Sr2RuAlO6 (Fm-3m)

The starting structure is a calculated one from the Alexandria database (agm002298509).

We optimised the atoms and lattice with plane-wave HSE06 in VASP, keeping the symmetry. We then ran PBEsol+SOC (VASP) on the result. For comparison we relaxed it with r2SCAN (VASP).

Computing times, on virtual CPUs of a shared Intel Xeon server
Method | k-points | One run
HSE06 (VASP) | 3×3×3 | not given
r2SCAN (VASP) | 7×7×7 | not given
PBEsol+SOC (VASP) | 7×7×7 | not given
rSCAN (VASP) | 7×7×7 | not given
PBEsol+DMFT (w2dynamics) | 10×10×10 | 23 min on 8 CPUs
One run is the wall time to compute the 10-atom cell from scratch, at fixed geometry with those k-points, plus any analysis of its bands, orbitals and charges, which differs between methods. Semilocal runs correct the energies, forces and stresses of HSE06 (VASP) for a coarse k-mesh, and a single run's time leaves them out. DMFT's k-points and times are for primitive cells, which can have fewer atoms, and one run covers its bands and all the iterations of its loop.

The HSE06 k-mesh is coarse, which can put its gap about 0.05 eV off. The density of states is a broadened average over interpolated bands, and can be 20% or more from the value at the Fermi level itself. Bulk Sr2RuAlO6 was computed with parallel spins. At its relaxed geometry under PBEsol, one antiparallel start ends about 210 meV per magnetic atom lower, so the moment, gap and stability given are not the ground state's. That test may not hold for HSE06, which finds much larger moments.

data_Sr2RuAlO6
_symmetry_space_group_name_H-M 'Fm-3m'
_symmetry_Int_Tables_number 225
_cell_length_a 7.686
_cell_length_b 7.686
_cell_length_c 7.686
_cell_angle_alpha 90
_cell_angle_beta 90
_cell_angle_gamma 90
loop_
_atom_site_label
_atom_site_fract_x
_atom_site_fract_y
_atom_site_fract_z
O1 0 0 0.2482
Al1 0 0 0
Sr1 0.25 0.25 0.25
Ru1 0 0 0.5

At 0 K, the machine-learned potential MACE-MPA-0 finds it unstable, with imaginary vibration at the zone centre (down to 33i cm⁻¹).

Band gap (eV): HSE06 gives 1.83, r2SCAN gives 0.54, PBEsol+SOC gives 0.00
Formation energy (eV/atom): HSE06 gives −2.450, r2SCAN gives −2.653
Spin moment per atom (μB): HSE06 gives 0.30, r2SCAN gives 0.30, PBEsol+SOC gives 0.25
Volume per atom (Å³): HSE06 gives 11.35, r2SCAN gives 11.44
Density of states at E_F (states/eV per atom): PBEsol+SOC gives 0.32

LDA in the program VASP disagrees on the density of states at E_F, giving 0.54 states/eV per atom. Dynamical mean-field theory (PBEsol+DMFT in w2dynamics; U = 4.8 eV and J = 0.62 eV on Ru d; a static U of 8 eV on O p) describes the paramagnet at 600 K. Such results depend on U and J, and a gap is typically 0.6 eV off. The paramagnet is an insulator, whose states are 54% Ru d just below the gap and 72% just above. It has a gap of about 1.0 eV and unscreened d moments of up to 2.3 μB.